Relaxed structures from a DFT study of Ru on Al's site in Al2O3 (R-3c)

They can include metastable forms and reference structures, such as a clean host or a free molecule. Learned potentials proposed many of the starting structures, and made any amorphous part.

A periodic cell (Al75O114Ru, charge -1), relaxed in r2SCAN:
190
Lattice="7.1392 9.6176 4.3319 11.8987 -1.3739 -4.3319 -4.7595 10.9915 -4.3319" pbc="T T T"
O 7.938 7.976 -7.639
O 5.318 9.747 -7.639
O 8.161 11.13 -7.639
Ru 7.139 9.619 -6.655
Al 7.144 6.889 -6.271
Al 4.773 10.978 -6.271
Al 9.5 10.987 -6.271
O 8.794 4.227 -5.41
O 6.216 5.488 -5.419
O 10.98 5.492 -5.415
O 4.015 6.75 -5.405
O 8.799 6.753 -5.409
O 11.185 8.346 -5.405
O 1.646 8.354 -5.415
O 3.829 9.613 -5.409
O 1.643 10.88 -5.41
O 11.177 10.883 -5.419
O 4.024 12.482 -5.419
O 8.79 12.487 -5.409
O 10.981 13.746 -5.41
O 6.218 13.757 -5.405
O 8.792 15.007 -5.415
O 6.378 8.242 -5.293
O 8.712 9.646 -5.293
O 6.328 10.965 -5.293
Al 7.139 4.127 -4.576
Al 11.9 4.125 -4.571
Al 0.002 8.241 -4.571
Al 2.384 12.364 -4.576
Al 11.895 12.363 -4.576
Al 9.516 16.487 -4.571
Al 4.733 8.234 -4.547
Al 9.541 8.226 -4.547
Al 7.144 12.394 -4.547
Al 11.894 1.385 -4.092
Al 4.762 5.494 -4.092
Al 9.515 5.492 -4.093
Al -2.368 9.616 -4.092
Al 2.378 9.623 -4.093
Al 7.139 9.618 -4.095
Al 11.899 9.622 -4.092
Al 4.756 13.738 -4.092
Al 9.524 13.738 -4.093
Al 11.892 17.852 -4.092
O 7.866 2.868 -3.25
O 12.628 2.881 -3.253
O -1.439 8.233 -3.253
O 0.93 12.364 -3.25
O 12.622 13.622 -3.25
O 10.229 17.739 -3.253
O 8.015 0.028 -3.245
O 10.244 1.271 -3.249
O 5.681 4.12 -3.249
O 10.438 4.124 -3.247
O 3.108 5.385 -3.25
O 7.865 5.388 -3.246
O 12.628 5.393 -3.25
O 0.736 6.977 -3.25
O 5.468 6.964 -3.214
O 10.251 6.972 -3.242
O 3.292 8.246 -3.242
O 8.07 8.244 -3.222
O 12.82 8.244 -3.25
O 0.732 9.508 -3.247
O 5.484 9.499 -3.222
O 10.274 9.497 -3.214
O -1.642 11.102 -3.249
O 3.114 11.104 -3.246
O 7.865 11.111 -3.222
O 12.63 11.104 -3.249
O 5.676 12.393 -3.214
O 10.439 12.361 -3.246
O 3.107 13.63 -3.249
O 7.874 13.635 -3.242
O -1.604 13.654 -3.245
O 5.489 15.225 -3.25
O 10.248 15.221 -3.247
O 15.006 15.171 -3.245
O 8.054 16.483 -3.249
O 12.815 16.481 -3.249
Al 9.517 2.744 -2.403
Al 14.28 2.743 -2.41
Al 4.758 2.751 -2.404
Al -2.385 6.871 -2.41
Al 2.381 6.869 -2.403
Al 7.135 6.873 -2.403
Al 11.899 6.872 -2.403
Al -0.002 10.995 -2.403
Al 4.764 10.994 -2.403
Al 9.518 10.986 -2.403
Al 14.277 10.99 -2.404
Al 2.382 15.113 -2.404
Al 7.138 15.113 -2.403
Al 11.903 15.114 -2.403
Al 9.522 19.24 -2.41
Al 4.757 0.003 -1.924
Al 2.385 4.132 -1.933
Al 7.139 4.125 -1.927
Al 11.9 4.124 -1.928
Al 0.001 8.241 -1.928
Al 4.762 8.246 -1.913
Al 9.516 8.245 -1.913
Al 14.267 8.243 -1.933
Al 2.382 12.365 -1.927
Al 7.14 12.362 -1.912
Al 11.897 12.364 -1.927
Al 16.657 12.362 -1.924
Al 0.004 16.488 -1.924
Al 4.766 16.478 -1.933
Al 9.516 16.488 -1.928
O 4.032 1.491 -1.084
O 6.22 2.749 -1.083
O 1.467 2.773 -1.116
O -0.731 4.017 -1.083
O 4.037 4.019 -1.089
O 8.788 4.016 -1.083
O 1.651 5.613 -1.084
O 6.413 5.608 -1.077
O 11.172 5.608 -1.085
O 15.925 5.603 -1.083
O 3.835 6.872 -1.076
O 8.598 6.868 -1.075
O 13.351 6.867 -1.084
O 1.65 8.131 -1.085
O 6.411 8.13 -1.068
O 11.169 8.129 -1.076
O 15.903 8.128 -1.116
O 4.028 9.729 -1.075
O 8.792 9.731 -1.068
O 13.539 9.731 -1.089
O 1.463 10.991 -1.083
O 6.215 10.992 -1.069
O 10.975 10.994 -1.077
O 15.731 10.99 -1.084
O 4.029 12.252 -1.077
O 8.791 12.257 -1.075
O 13.547 12.256 -1.083
O 1.651 13.848 -1.083
O 11.167 13.847 -1.083
O 6.414 13.852 -1.076
O 3.842 15.104 -1.089
O 8.596 15.115 -1.085
O 1.655 16.372 -1.084
O 6.415 16.373 -1.084
O 4.047 17.953 -1.116
O 6.223 19.234 -1.083
Al 2.38 1.397 -0.246
Al 4.761 5.499 -0.238
Al 9.521 5.496 -0.241
Al 2.379 9.616 -0.241
Al 7.139 9.618 -0.227
Al 11.895 9.618 -0.238
Al 16.639 9.606 -0.246
Al 4.761 13.737 -0.238
Al 9.518 13.742 -0.241
Al 2.4 17.85 -0.246
Al 4.774 2.753 0.241
Al 2.38 6.869 0.242
Al 7.142 6.869 0.247
Al 11.899 6.871 0.242
Al 4.757 10.99 0.247
Al 9.518 10.995 0.247
Al 14.267 11.002 0.242
Al 2.377 15.099 0.242
Al 7.138 15.113 0.242
O 5.497 4.239 1.082
O 3.304 5.498 1.086
O 8.064 5.49 1.079
O 5.488 6.761 1.086
O 10.254 6.756 1.077
O 3.104 8.352 1.077
O 7.866 8.356 1.089
O 12.625 8.356 1.086
O 5.683 9.619 1.089
O 10.438 9.616 1.086
O 3.102 10.881 1.079
O 7.869 10.878 1.089
O 12.618 10.885 1.082
O 5.491 12.476 1.086
O 10.252 12.482 1.079
O 3.303 13.73 1.082
O 8.061 13.746 1.077
O 5.489 15 1.086
Al 4.754 8.249 1.928
Al 9.517 8.237 1.928
Al 7.146 12.368 1.928
Al 7.139 9.618 2.435
O 6.211 8.237 3.25
O 8.799 9.504 3.25
O 6.408 11.112 3.25

A periodic cell (Al75O114Ru, charge +1, atomic moments summing to 1.9 μB), relaxed in r2SCAN:
190
Lattice="7.1392 9.6176 4.3319 11.8987 -1.3739 -4.3319 -4.7595 10.9915 -4.3319" pbc="T T T"
O 7.908 8.075 -7.61
O 5.422 9.713 -7.62
O 8.097 11.079 -7.606
Ru 7.143 9.615 -6.691
Al 7.144 6.801 -6.256
Al 4.705 11.021 -6.262
Al 9.575 11.033 -6.269
O 8.789 4.238 -5.417
O 6.213 5.476 -5.41
O 10.974 5.501 -5.419
O 4.03 6.755 -5.416
O 8.79 6.767 -5.419
O 6.411 8.289 -5.359
O 1.658 8.355 -5.418
O 11.17 8.356 -5.416
O 3.847 9.617 -5.42
O 8.641 9.653 -5.372
O 1.657 10.879 -5.417
O 6.37 10.904 -5.367
O 11.185 10.885 -5.413
O 4.021 12.487 -5.41
O 8.789 12.475 -5.418
O 6.218 13.742 -5.416
O 10.975 13.737 -5.416
O 8.788 14.997 -5.419
Al 7.141 4.111 -4.566
Al 11.901 4.135 -4.578
Al 0.011 8.237 -4.578
Al 2.374 12.368 -4.567
Al 11.906 12.37 -4.568
Al 9.507 16.481 -4.578
Al 4.723 8.234 -4.549
Al 9.545 8.216 -4.545
Al 7.153 12.403 -4.549
Al 11.879 1.411 -4.115
Al 4.759 5.489 -4.087
Al 9.517 5.487 -4.091
Al -2.336 9.621 -4.125
Al 2.375 9.624 -4.091
Al 11.905 9.62 -4.089
Al 4.757 13.744 -4.088
Al 9.53 13.742 -4.091
Al 11.874 17.818 -4.123
Al 7.134 9.617 -3.981
O 8.054 -0.001 -3.253
O 12.625 2.872 -3.255
O 10.441 4.12 -3.252
O 7.868 5.384 -3.251
O 12.626 5.388 -3.252
O 0.73 6.983 -3.253
O -1.451 8.245 -3.256
O 0.727 9.508 -3.253
O 0.922 12.367 -3.25
O 10.443 12.365 -3.25
O -1.635 13.641 -3.253
O 12.631 13.628 -3.25
O 10.252 15.225 -3.252
O 15.012 15.213 -3.254
O 8.061 16.485 -3.252
O 10.243 17.741 -3.255
O 10.244 1.25 -3.241
O 7.87 2.856 -3.25
O 5.684 4.12 -3.247
O 3.109 5.386 -3.25
O 5.484 6.98 -3.246
O 10.247 6.975 -3.246
O 3.298 8.248 -3.248
O 8.065 8.239 -3.237
O 12.82 8.243 -3.25
O 5.48 9.506 -3.234
O 10.249 9.504 -3.249
O -1.656 11.112 -3.243
O 3.11 11.104 -3.25
O 7.873 11.108 -3.238
O 12.629 11.104 -3.247
O 5.685 12.368 -3.248
O 3.109 13.627 -3.247
O 7.875 13.629 -3.247
O 5.492 15.224 -3.249
O 12.833 16.487 -3.243
Al 4.76 2.75 -2.409
Al 9.519 2.755 -2.405
Al 14.275 2.76 -2.414
Al -2.367 6.868 -2.413
Al 2.377 6.87 -2.407
Al 7.136 6.859 -2.397
Al 11.901 6.868 -2.406
Al 0.009 10.991 -2.407
Al 4.754 11.001 -2.396
Al 9.531 10.993 -2.397
Al 14.277 10.989 -2.409
Al 2.384 15.112 -2.409
Al 7.142 15.115 -2.406
Al 11.895 15.106 -2.406
Al 9.513 19.226 -2.413
Al 4.768 0.001 -1.933
Al 2.383 4.127 -1.93
Al 7.14 4.12 -1.923
Al 11.897 4.126 -1.93
Al 0.005 8.245 -1.929
Al 4.757 8.242 -1.909
Al 9.523 8.242 -1.909
Al 14.275 8.242 -1.93
Al 2.379 12.366 -1.923
Al 7.14 12.369 -1.91
Al 11.902 12.365 -1.923
Al 16.656 12.371 -1.932
Al -0.002 16.48 -1.934
Al 4.764 16.483 -1.93
Al 9.518 16.482 -1.929
O 4.039 1.485 -1.087
O 6.219 2.749 -1.083
O 1.458 2.756 -1.093
O -0.732 4.018 -1.085
O 4.033 4.013 -1.086
O 8.791 4.011 -1.084
O 1.651 5.611 -1.088
O 6.411 5.606 -1.083
O 11.169 5.607 -1.085
O 15.925 5.598 -1.088
O 3.836 6.87 -1.083
O 8.597 6.869 -1.08
O 13.356 6.868 -1.087
O 1.652 8.135 -1.086
O 6.412 8.134 -1.082
O 11.172 8.132 -1.083
O 15.927 8.126 -1.094
O 4.032 9.73 -1.079
O 8.789 9.729 -1.082
O 13.551 9.727 -1.084
O 1.459 10.99 -1.084
O 6.219 10.99 -1.081
O 10.979 10.991 -1.083
O 15.735 10.998 -1.087
O 4.031 12.255 -1.083
O 8.791 12.253 -1.081
O 13.55 12.251 -1.082
O 1.653 13.85 -1.083
O 11.169 13.85 -1.084
O 6.411 13.853 -1.083
O 3.84 15.113 -1.084
O 8.599 15.112 -1.085
O 1.647 16.366 -1.089
O 6.413 16.376 -1.087
O 4.037 17.972 -1.093
O 6.227 19.235 -1.088
Al 2.397 1.389 -0.266
Al 16.644 9.625 -0.271
Al 2.381 17.833 -0.272
Al 4.759 5.496 -0.244
Al 9.52 5.495 -0.242
Al 2.38 9.618 -0.242
Al 7.141 9.618 -0.234
Al 11.901 9.617 -0.243
Al 4.761 13.74 -0.243
Al 9.52 13.739 -0.242
Al 4.771 2.756 0.236
Al 2.378 6.871 0.237
Al 7.141 6.868 0.244
Al 11.899 6.867 0.238
Al 4.759 10.992 0.244
Al 9.521 10.993 0.243
Al 14.272 10.993 0.238
Al 2.383 15.101 0.238
Al 7.142 15.114 0.238
O 5.493 4.236 1.081
O 3.302 5.499 1.079
O 8.063 5.495 1.083
O 5.49 6.758 1.083
O 10.25 6.757 1.078
O 3.107 8.354 1.078
O 7.869 8.355 1.086
O 12.628 8.352 1.08
O 5.683 9.618 1.086
O 10.442 9.618 1.083
O 3.109 10.88 1.083
O 7.871 10.88 1.086
O 12.627 10.88 1.083
O 5.49 12.477 1.084
O 10.25 12.477 1.082
O 3.304 13.736 1.083
O 8.062 13.741 1.079
O 5.492 15.002 1.079
Al 4.757 8.243 1.912
Al 9.522 8.242 1.912
Al 7.143 12.368 1.915
Al 7.141 9.618 2.407
O 6.222 8.238 3.256
O 8.792 9.51 3.258
O 6.41 11.104 3.255

A periodic cell (Al75O114Ru, charge +3, atomic moments summing to 1.9 μB), relaxed in r2SCAN:
190
Lattice="7.1392 9.6176 4.3319 11.8987 -1.3739 -4.3319 -4.7595 10.9915 -4.3319" pbc="T T T"
O 7.908 8.137 -7.596
O 5.477 9.694 -7.595
O 8.042 11.021 -7.596
Ru 7.142 9.618 -6.679
Al 7.137 6.769 -6.254
Al 4.676 11.047 -6.254
Al 9.611 11.04 -6.254
O 8.788 4.244 -5.424
O 6.212 5.471 -5.407
O 10.976 5.506 -5.42
O 4.038 6.757 -5.422
O 8.785 6.776 -5.431
O 6.426 8.307 -5.388
O 1.665 8.354 -5.422
O 11.172 8.359 -5.422
O 3.861 9.617 -5.432
O 8.636 9.653 -5.39
O 1.667 10.879 -5.424
O 6.365 10.894 -5.388
O 11.2 10.885 -5.41
O 4.016 12.498 -5.409
O 8.782 12.46 -5.431
O 6.217 13.738 -5.42
O 10.973 13.73 -5.422
O 8.788 14.991 -5.423
Al 7.142 4.105 -4.565
Al 11.901 4.137 -4.583
Al 0.018 8.234 -4.584
Al 2.368 12.371 -4.564
Al 11.913 12.373 -4.563
Al 9.506 16.477 -4.583
Al 4.711 8.232 -4.544
Al 9.556 8.208 -4.542
Al 7.157 12.414 -4.543
Al 11.861 1.427 -4.137
Al 4.758 5.488 -4.087
Al 9.517 5.486 -4.092
Al -2.31 9.627 -4.139
Al 2.372 9.629 -4.093
Al 11.912 9.621 -4.085
Al 4.755 13.748 -4.086
Al 9.535 13.742 -4.092
Al 11.875 17.8 -4.139
Al 7.139 9.618 -3.941
O 8.07 -0.011 -3.262
O 7.87 2.855 -3.251
O 12.62 2.859 -3.258
O 10.441 4.119 -3.259
O 7.869 5.384 -3.253
O 12.627 5.384 -3.254
O 0.729 6.985 -3.254
O 5.488 6.988 -3.257
O 12.821 8.242 -3.253
O -1.454 8.252 -3.26
O 3.296 8.251 -3.252
O 0.728 9.509 -3.256
O 10.245 9.503 -3.258
O 3.109 11.105 -3.253
O 0.919 12.367 -3.253
O 5.688 12.363 -3.258
O 10.445 12.365 -3.254
O -1.661 13.629 -3.261
O 12.634 13.633 -3.251
O 5.49 15.225 -3.25
O 10.251 15.226 -3.255
O 15.015 15.236 -3.26
O 8.065 16.485 -3.257
O 10.255 17.744 -3.258
O 10.241 1.242 -3.242
O 5.683 4.12 -3.249
O 3.11 5.388 -3.25
O 10.246 6.973 -3.25
O 8.066 8.235 -3.246
O 5.479 9.509 -3.244
O -1.662 11.122 -3.244
O 7.876 11.111 -3.245
O 12.63 11.106 -3.246
O 3.108 13.63 -3.246
O 7.879 13.63 -3.25
O 12.845 16.489 -3.244
Al 4.762 2.749 -2.414
Al 9.517 2.765 -2.406
Al 14.27 2.763 -2.418
Al -2.36 6.873 -2.419
Al 2.377 6.871 -2.41
Al 7.136 6.855 -2.397
Al 11.902 6.868 -2.409
Al 0.017 10.988 -2.407
Al 4.749 11.004 -2.397
Al 9.537 10.996 -2.397
Al 14.277 10.993 -2.413
Al 2.382 15.112 -2.414
Al 7.142 15.117 -2.41
Al 11.888 15.103 -2.408
Al 9.513 19.219 -2.418
Al 4.779 -0.002 -1.942
Al 2.383 4.125 -1.931
Al 7.141 4.12 -1.921
Al 11.897 4.124 -1.93
Al 0.009 8.247 -1.931
Al 4.757 8.242 -1.906
Al 9.527 8.24 -1.906
Al 14.277 8.241 -1.93
Al 2.382 12.368 -1.922
Al 7.143 12.371 -1.906
Al 11.904 12.364 -1.921
Al 16.654 12.378 -1.941
Al -0.006 16.474 -1.94
Al 4.768 16.485 -1.931
Al 9.521 16.48 -1.931
O 4.05 1.483 -1.095
O 1.452 2.746 -1.083
O 6.219 2.752 -1.081
O -0.733 4.019 -1.093
O 4.031 4.007 -1.086
O 8.794 4.014 -1.087
O 1.65 5.608 -1.091
O 6.41 5.607 -1.087
O 11.172 5.606 -1.089
O 15.928 5.595 -1.093
O 3.84 6.869 -1.084
O 8.598 6.869 -1.081
O 13.36 6.865 -1.087
O 1.655 8.132 -1.088
O 6.415 8.134 -1.087
O 11.176 8.13 -1.087
O 15.939 8.126 -1.084
O 4.033 9.731 -1.082
O 8.79 9.728 -1.087
O 13.557 9.726 -1.085
O 1.465 10.99 -1.084
O 6.222 10.991 -1.086
O 10.981 10.99 -1.084
O 15.732 11.008 -1.093
O 4.036 12.256 -1.087
O 8.795 12.252 -1.083
O 13.552 12.251 -1.084
O 11.169 13.848 -1.086
O 1.657 13.85 -1.084
O 6.413 13.853 -1.087
O 3.841 15.119 -1.082
O 8.601 15.113 -1.085
O 1.645 16.362 -1.095
O 6.418 16.378 -1.09
O 4.036 17.981 -1.084
O 6.233 19.238 -1.093
Al 2.42 1.387 -0.291
Al 16.629 9.643 -0.292
Al 2.376 17.821 -0.292
Al 4.759 5.492 -0.249
Al 9.522 5.495 -0.245
Al 2.382 9.616 -0.244
Al 7.141 9.617 -0.239
Al 11.903 9.615 -0.249
Al 4.762 13.741 -0.25
Al 9.52 13.737 -0.245
Al 4.77 2.758 0.235
Al 2.381 6.873 0.237
Al 7.143 6.871 0.242
Al 11.902 6.869 0.236
Al 4.76 10.993 0.242
Al 9.523 10.994 0.242
Al 14.269 10.995 0.234
Al 2.385 15.103 0.235
Al 7.144 15.117 0.235
O 5.486 4.234 1.08
O 3.299 5.496 1.074
O 8.062 5.497 1.082
O 5.491 6.76 1.081
O 10.251 6.758 1.079
O 3.108 8.355 1.08
O 7.867 8.357 1.087
O 12.631 8.352 1.076
O 5.685 9.618 1.085
O 10.443 9.618 1.078
O 3.112 10.88 1.085
O 7.869 10.879 1.086
O 12.631 10.879 1.08
O 5.489 12.478 1.08
O 10.246 12.477 1.085
O 3.304 13.742 1.077
O 8.062 13.741 1.076
O 5.492 15.006 1.077
Al 4.757 8.244 1.901
Al 9.524 8.243 1.9
Al 7.141 12.369 1.901
Al 7.142 9.618 2.402
O 6.229 8.238 3.262
O 8.795 9.515 3.26
O 6.404 11.099 3.261

A periodic cell (Al75O114Ru, charge -3), relaxed in r2SCAN:
190
Lattice="7.1392 9.6176 4.3319 11.8987 -1.3739 -4.3319 -4.7595 10.9915 -4.3319" pbc="T T T"
O 5.257 9.768 -7.681
O 7.914 7.993 -7.637
O 8.18 11.127 -7.621
Ru 6.944 9.498 -6.544
Al 4.759 11.016 -6.295
Al 9.463 10.955 -6.271
Al 7.144 7.02 -6.133
O 6.203 5.426 -5.462
O 8.791 4.223 -5.408
O 10.989 5.473 -5.414
O 4.082 6.809 -5.419
O 8.867 6.752 -5.407
O 1.644 8.35 -5.414
O 11.197 8.352 -5.401
O 3.79 9.656 -5.438
O 1.628 10.882 -5.41
O 11.173 10.878 -5.423
O 4.007 12.503 -5.426
O 8.799 12.481 -5.399
O 10.982 13.743 -5.396
O 6.216 13.768 -5.399
O 8.792 14.999 -5.401
O 8.688 9.604 -5.302
O 6.291 11.051 -5.333
Al 5.086 8.403 -5.028
Al 7.124 4.131 -4.58
Al 11.893 4.107 -4.566
Al 0.001 8.247 -4.562
Al 2.374 12.354 -4.582
Al 7.144 12.39 -4.55
Al 11.899 12.356 -4.581
Al 9.521 16.482 -4.561
O 6.633 7.631 -4.482
Al 9.582 8.24 -4.503
Al 11.899 1.356 -4.07
Al 4.73 5.525 -4.069
Al 9.529 5.497 -4.096
Al -2.389 9.617 -4.085
Al 2.416 9.57 -4.073
Al 7.19 9.554 -4.076
Al 11.926 9.624 -4.094
Al 4.756 13.739 -4.093
Al 9.531 13.737 -4.086
Al 11.896 17.844 -4.104
O 7.988 0.054 -3.257
O 10.226 1.288 -3.267
O 7.863 2.881 -3.256
O 5.677 4.096 -3.264
O 3.049 5.366 -3.26
O 7.864 5.404 -3.26
O -1.446 8.234 -3.252
O 5.483 9.486 -3.282
O 3.117 11.103 -3.258
O 12.641 11.105 -3.255
O 0.931 12.36 -3.251
O 3.107 13.628 -3.251
O 12.62 13.602 -3.26
O 15.018 15.159 -3.262
O 12.795 16.44 -3.297
O 10.228 17.746 -3.253
O 12.622 2.871 -3.241
O 10.439 4.126 -3.243
O 12.632 5.375 -3.228
O 0.716 6.971 -3.242
O 10.294 6.959 -3.234
O 3.214 8.248 -3.159
O 12.831 8.242 -3.24
O 0.725 9.506 -3.249
O 10.342 9.521 -3.201
O -1.645 11.093 -3.246
O 7.872 11.104 -3.229
O 5.676 12.397 -3.207
O 10.441 12.357 -3.241
O 7.878 13.634 -3.238
O -1.59 13.654 -3.244
O 5.499 15.221 -3.244
O 10.253 15.222 -3.234
O 8.063 16.484 -3.244
O 8.247 8.344 -3.096
O 5.279 6.71 -2.892
Al 7.044 6.987 -2.728
Al 14.285 2.724 -2.403
Al 4.758 2.757 -2.402
Al 9.506 2.759 -2.403
Al -2.405 6.877 -2.41
Al 2.362 6.866 -2.384
Al 11.916 6.863 -2.395
Al -0.004 10.992 -2.407
Al 4.775 10.962 -2.431
Al 9.53 10.973 -2.4
Al 14.279 10.986 -2.41
Al 2.383 15.119 -2.41
Al 7.147 15.117 -2.397
Al 11.934 15.107 -2.403
Al 9.514 19.259 -2.408
Al 4.703 8.192 -2.002
Al 4.747 0.001 -1.915
Al 2.373 4.127 -1.935
Al 11.904 4.121 -1.919
Al 7.13 4.165 -1.917
Al -0.01 8.236 -1.922
Al 14.27 8.241 -1.944
Al 2.392 12.358 -1.937
Al 7.14 12.357 -1.92
Al 11.894 12.373 -1.926
Al 16.657 12.369 -1.929
Al 0.005 16.484 -1.935
Al 4.758 16.48 -1.927
Al 9.548 16.499 -1.909
Al 9.543 8.227 -1.844
O 4.026 1.491 -1.082
O 6.214 2.745 -1.084
O 1.461 2.765 -1.118
O -0.738 4.005 -1.081
O 4.029 4.021 -1.093
O 8.796 4.017 -1.085
O 1.627 5.591 -1.078
O 11.185 5.604 -1.069
O 15.916 5.602 -1.093
O 13.36 6.865 -1.078
O 6.415 8.135 -1.132
O 11.195 8.129 -1.056
O 15.9 8.134 -1.139
O 4.035 9.722 -1.089
O 13.539 9.73 -1.095
O 1.471 10.987 -1.086
O 6.223 10.982 -1.084
O 10.987 11.004 -1.067
O 15.725 10.996 -1.1
O 4.035 12.247 -1.085
O 13.545 12.246 -1.088
O 8.788 12.257 -1.077
O 1.658 13.836 -1.084
O 6.418 13.85 -1.075
O 11.147 13.858 -1.085
O 3.847 15.091 -1.093
O 8.601 15.122 -1.083
O 1.657 16.359 -1.089
O 6.412 16.371 -1.077
O 4.039 17.956 -1.105
O 6.216 19.233 -1.078
O 6.434 5.536 -0.98
O 3.759 6.876 -0.999
O 8.649 6.861 -1.032
O 1.603 8.124 -1.045
O 8.82 9.748 -1.035
Al 4.762 5.513 -0.256
Al 2.387 9.597 -0.255
Al 16.623 9.614 -0.27
Al 2.373 1.4 -0.23
Al 9.525 5.494 -0.23
Al 7.135 9.589 -0.247
Al 11.904 9.626 -0.229
Al 4.762 13.73 -0.241
Al 9.508 13.739 -0.238
Al 2.389 17.832 -0.2
Al 7.15 6.846 0.148
Al 4.777 2.759 0.243
Al 4.759 10.978 0.222
Al 14.257 11.021 0.238
Al 2.38 15.099 0.241
Al 7.133 15.113 0.247
Al 2.373 6.858 0.259
Al 11.907 6.867 0.253
Al 9.511 10.991 0.254
O 5.485 4.224 1.108
O 3.294 5.483 1.104
O 8.081 5.488 1.097
O 5.49 6.76 1.078
O 10.273 6.754 1.101
O 7.86 8.345 1.074
O 3.097 8.354 1.085
O 12.626 8.357 1.088
O 5.679 9.613 1.075
O 10.44 9.613 1.094
O 3.106 10.883 1.067
O 7.861 10.876 1.09
O 12.611 10.885 1.082
O 5.487 12.467 1.079
O 10.244 12.473 1.083
O 3.303 13.724 1.078
O 8.037 13.729 1.072
O 5.485 14.994 1.086
Al 4.758 8.239 1.915
Al 9.504 8.229 1.932
Al 7.137 12.357 1.936
Al 7.135 9.605 2.42
O 6.208 8.235 3.248
O 8.793 9.506 3.245
O 6.404 11.103 3.246
